Relaxed structures: V2Mn4GeSi

In V2Mn4GeSi, every V atom was replaced by Nb, Ta or W. Each began in the structure of V2Mn4GeSi, and the atoms and the lattice relaxed within its symmetry.

V2Mn4GeSi (P4/mmm), relaxed in BEEF-vdW (VASP):
{"group": "P4/mmm", "cell": {"a": 4.115, "c": 5.546}, "sites": [["Ge", "1b", 0, 0, 0.5], ["Mn", "4i", 0, 0.5, 0.2517], ["Si", "1d", 0.5, 0.5, 0.5], ["V", "1a", 0, 0, 0], ["V", "1c", 0.5, 0.5, 0]]}

V2Mn4GeSi (P4/mmm), relaxed in r2SCAN (our DFT code):
{"group": "P4/mmm", "cell": {"a": 4.078, "c": 5.503}, "sites": [["Ge", "1b", 0, 0, 0.5], ["Mn", "4i", 0, 0.5, 0.2513], ["Si", "1d", 0.5, 0.5, 0.5], ["V", "1a", 0, 0, 0], ["V", "1c", 0.5, 0.5, 0]]}

V2Mn4GeSi (P4/mmm), relaxed in HSE12 (our DFT code):
{"group": "P4/mmm", "cell": {"a": 4.031, "c": 5.512}, "sites": [["Ge", "1b", 0, 0, 0.5], ["Mn", "4i", 0, 0.5, 0.2495], ["Si", "1d", 0.5, 0.5, 0.5], ["V", "1a", 0, 0, 0], ["V", "1c", 0.5, 0.5, 0]]}

V2Mn4GeSi (P4/mmm), relaxed in HSE06 (our DFT code):
{"group": "P4/mmm", "cell": {"a": 4.041, "c": 5.514}, "sites": [["Ge", "1b", 0, 0, 0.5], ["Mn", "4i", 0, 0.5, 0.2499], ["Si", "1d", 0.5, 0.5, 0.5], ["V", "1a", 0, 0, 0], ["V", "1c", 0.5, 0.5, 0]]}

Nb2Mn4GeSi (P4/mmm), spin-polarized, relaxed in BEEF-vdW (VASP):
{"group": "P4/mmm", "cell": {"a": 4.306, "c": 5.673}, "sites": [["Ge", "1b", 0, 0, 0.5], ["Mn", "4i", 0, 0.5, 0.2652], ["Nb", "1a", 0, 0, 0], ["Nb", "1c", 0.5, 0.5, 0], ["Si", "1d", 0.5, 0.5, 0.5]]}

Nb2Mn4GeSi (P4/mmm), spin-polarized, relaxed in r2SCAN (our DFT code) (doubtful):
{"group": "P4/mmm", "cell": {"a": 4.653, "c": 5.581}, "sites": [["Ge", "1b", 0, 0, 0.5], ["Mn", "4i", 0, 0.5, 0.2529], ["Nb", "1a", 0, 0, 0], ["Nb", "1c", 0.5, 0.5, 0], ["Si", "1d", 0.5, 0.5, 0.5]]}

Nb2Mn4GeSi (P4/mmm), spin-polarized, relaxed in HSE06 (our DFT code):
{"group": "P4/mmm", "cell": {"a": 4.268, "c": 5.628}, "sites": [["Ge", "1b", 0, 0, 0.5], ["Mn", "4i", 0, 0.5, 0.2617], ["Nb", "1a", 0, 0, 0], ["Nb", "1c", 0.5, 0.5, 0], ["Si", "1d", 0.5, 0.5, 0.5]]}

Ta2Mn4GeSi (P4/mmm), spin-polarized, relaxed in BEEF-vdW (VASP) (doubtful):
{"group": "P4/mmm", "cell": {"a": 4.297, "c": 5.688}, "sites": [["Ge", "1b", 0, 0, 0.5], ["Mn", "4i", 0, 0.5, 0.2661], ["Si", "1d", 0.5, 0.5, 0.5], ["Ta", "1a", 0, 0, 0], ["Ta", "1c", 0.5, 0.5, 0]]}

Ta2Mn4GeSi (P4/mmm), spin-polarized, relaxed in r2SCAN (our DFT code) (doubtful):
{"group": "P4/mmm", "cell": {"a": 4.537, "c": 5.463}, "sites": [["Ge", "1b", 0, 0, 0.5], ["Mn", "4i", 0, 0.5, 0.2629], ["Si", "1d", 0.5, 0.5, 0.5], ["Ta", "1a", 0, 0, 0], ["Ta", "1c", 0.5, 0.5, 0]]}

Ta2Mn4GeSi (P4/mmm), spin-polarized, relaxed in HSE06 (our DFT code) (doubtful):
{"group": "P4/mmm", "cell": {"a": 4.726, "c": 5.664}, "sites": [["Ge", "1b", 0, 0, 0.5], ["Mn", "4i", 0, 0.5, 0.2502], ["Si", "1d", 0.5, 0.5, 0.5], ["Ta", "1a", 0, 0, 0], ["Ta", "1c", 0.5, 0.5, 0]]}

W2Mn4GeSi (P4/mmm), relaxed in BEEF-vdW (VASP):
{"group": "P4/mmm", "cell": {"a": 4.206, "c": 5.682}, "sites": [["Ge", "1b", 0, 0, 0.5], ["Mn", "4i", 0, 0.5, 0.2584], ["Si", "1d", 0.5, 0.5, 0.5], ["W", "1a", 0, 0, 0], ["W", "1c", 0.5, 0.5, 0]]}

W2Mn4GeSi (P4/mmm), relaxed in HSE12 (our DFT code):
{"group": "P4/mmm", "cell": {"a": 4.142, "c": 5.641}, "sites": [["Ge", "1b", 0, 0, 0.5], ["Mn", "4i", 0, 0.5, 0.252], ["Si", "1d", 0.5, 0.5, 0.5], ["W", "1a", 0, 0, 0], ["W", "1c", 0.5, 0.5, 0]]}

W2Mn4GeSi (P4/mmm), relaxed in HSE06 (our DFT code):
{"group": "P4/mmm", "cell": {"a": 4.149, "c": 5.644}, "sites": [["Ge", "1b", 0, 0, 0.5], ["Mn", "4i", 0, 0.5, 0.2527], ["Si", "1d", 0.5, 0.5, 0.5], ["W", "1a", 0, 0, 0], ["W", "1c", 0.5, 0.5, 0]]}

Ta2Mn4GeSi (P4/mmm), held on the lattice of V2Mn4GeSi, relaxed in PBEsol (our DFT code):
{"group": "P4/mmm", "cell": {"a": 4.064, "c": 5.484}, "sites": [["Ge", "1b", 0, 0, 0.5], ["Mn", "4i", 0, 0.5, 0.2669], ["Si", "1d", 0.5, 0.5, 0.5], ["Ta", "1a", 0, 0, 0], ["Ta", "1c", 0.5, 0.5, 0]]}

Ta2Mn4GeSi (P4/mmm), held on the lattice of V2Mn4GeSi, relaxed in BEEF-vdW (VASP):
{"group": "P4/mmm", "cell": {"a": 4.115, "c": 5.546}, "sites": [["Ge", "1b", 0, 0, 0.5], ["Mn", "4i", 0, 0.5, 0.2674], ["Si", "1d", 0.5, 0.5, 0.5], ["Ta", "1a", 0, 0, 0], ["Ta", "1c", 0.5, 0.5, 0]]}

Ta2Mn4GeSi (P4/mmm), held on the lattice of V2Mn4GeSi, relaxed in r2SCAN (our DFT code):
{"group": "P4/mmm", "cell": {"a": 4.078, "c": 5.503}, "sites": [["Ge", "1b", 0, 0, 0.5], ["Mn", "4i", 0, 0.5, 0.2665], ["Si", "1d", 0.5, 0.5, 0.5], ["Ta", "1a", 0, 0, 0], ["Ta", "1c", 0.5, 0.5, 0]]}

Ta2Mn4GeSi (P4/mmm), held on the lattice of V2Mn4GeSi, relaxed in HSE06 (our DFT code):
{"group": "P4/mmm", "cell": {"a": 4.041, "c": 5.514}, "sites": [["Ge", "1b", 0, 0, 0.5], ["Mn", "4i", 0, 0.5, 0.2651], ["Si", "1d", 0.5, 0.5, 0.5], ["Ta", "1a", 0, 0, 0], ["Ta", "1c", 0.5, 0.5, 0]]}
